Relaxed structures: WMoTe4

In a sheet of WMoTe4, every Te atom was replaced by S or Se. Each began in the structure of WMoTe4, and the atoms and the in-plane lattice relaxed within its symmetry.

A sheet of WMoTe4, relaxed in PBE (Quantum ESPRESSO):
6
Lattice="3.5675 0 0 0 6.1806 0 0 0 16.6389" pbc="T T F"
Te 1.784 2.57 6.506
Te 0 5.667 6.504
Mo 1.784 0.51 8.319
W 0 3.609 8.319
Te 1.784 2.57 10.133
Te 0 5.667 10.135
